Relaxed structures: Mg3Y3Ag2Zn

One point defect at a time was put into Mg3Y3Ag2Zn: Mg-on-Ag antisite; Zn-on-Ag antisite. The perfect cell has 27 atoms. Its lattice was held, and the atoms relaxed.

Mg3Y3Ag2Zn (P31m), relaxed in r2SCAN (VASP):
{"group": "P31m", "cell": {"a": 7.584, "c": 4.188}, "sites": [["Ag", "2b", "1/3", "2/3", 0.5001], ["Mg", "3c", 0, 0.7578, 0.5], ["Y", "3c", 0, 0.4119, 0], ["Zn", "1a", 0, 0, 0.9997]]}

Mg3Y3Ag2Zn (P31m), relaxed in PBEsol (Quantum ESPRESSO):
{"group": "P31m", "cell": {"a": 7.493, "c": 4.158}, "sites": [["Ag", "2b", "1/3", "2/3", 0.5001], ["Mg", "3c", 0, 0.7556, 0.5], ["Y", "3c", 0, 0.4116, 0], ["Zn", "1a", 0, 0, 0.9997]]}

A neutral Mg-on-Ag antisite in Mg3Y3Ag2Zn (P31m), 27-atom cell, relaxed in r2SCAN (VASP):
{"group": "R3", "cell": {"a": 13.137, "c": 12.564}, "sites": [["Ag", "3a", 0, 0, 0.4967], ["Ag", "3a", 0, 0, 0.8376], ["Ag", "9b", 0.0025, 0.3355, 0.8334], ["Mg", "3a", 0, 0, 0.1656], ["Mg", "9b", 0.0787, 0.5848, 0.5], ["Mg", "9b", 0.0787, 0.5855, 0.8342], ["Mg", "9b", 0.08, 0.8282, 0.4993], ["Y", "9b", 0.1925, 0.4657, 0.0052], ["Y", "9b", 0.193, 0.4644, 0.6608], ["Y", "9b", 0.1943, 0.0585, 0.6672], ["Zn", "9b", 0.0013, 0.6671, 0.3334]]}

A neutral Mg-on-Ag antisite in Mg3Y3Ag2Zn (P31m), 27-atom cell, relaxed in PBEsol (Quantum ESPRESSO):
{"group": "R3", "cell": {"a": 12.978, "c": 12.474}, "sites": [["Ag", "3a", 0, 0, 0.1716], ["Ag", "3a", 0, 0, 0.8293], ["Ag", "9b", 0.0023, 0.3354, 0.1667], ["Mg", "3a", 0, 0, 0.4988], ["Mg", "9b", 0.0785, 0.5846, 0.1676], ["Mg", "9b", 0.0797, 0.5844, 0.8337], ["Mg", "9b", 0.0809, 0.8301, 0.8323], ["Y", "9b", 0.1922, 0.4651, 0.3384], ["Y", "9b", 0.1924, 0.4636, 0.9942], ["Y", "9b", 0.1939, 0.0584, 0.0006], ["Zn", "9b", 0.0016, 0.6669, 0.6667]]}

A neutral Zn-on-Ag antisite in Mg3Y3Ag2Zn (P31m), 27-atom cell, relaxed in r2SCAN (VASP):
{"group": "R3", "cell": {"a": 13.137, "c": 12.564}, "sites": [["Ag", "3a", 0, 0, 0.5006], ["Ag", "3a", 0, 0, 0.8329], ["Ag", "9b", 0, 0.3328, 0.1667], ["Mg", "9b", 0.0799, 0.8295, 0.1666], ["Mg", "9b", 0.08, 0.5854, 0.4997], ["Mg", "9b", 0.0805, 0.5859, 0.167], ["Y", "9b", 0.195, 0.0587, 0.9998], ["Y", "9b", 0.195, 0.0587, 0.3336], ["Y", "9b", 0.1955, 0.47, 0.3332], ["Zn", "3a", 0, 0, 0.1663], ["Zn", "9b", 0.0004, 0.6668, 0]]}

A neutral Zn-on-Ag antisite in Mg3Y3Ag2Zn (P31m), 27-atom cell, relaxed in PBEsol (Quantum ESPRESSO):
{"group": "R3", "cell": {"a": 12.978, "c": 12.474}, "sites": [["Ag", "3a", 0, 0, 0.1665], ["Ag", "3a", 0, 0, 0.8338], ["Ag", "9b", 0.0001, 0.3329, 0.5], ["Mg", "9b", 0.0806, 0.8307, 0.4999], ["Mg", "9b", 0.0808, 0.5847, 0.8331], ["Mg", "9b", 0.0812, 0.5852, 0.5004], ["Y", "9b", 0.1952, 0.0588, 0.667], ["Y", "9b", 0.1953, 0.0589, 0.3332], ["Y", "9b", 0.1957, 0.4699, 0.6665], ["Zn", "3a", 0, 0, 0.4995], ["Zn", "9b", 0.0005, 0.6667, 0.3333]]}
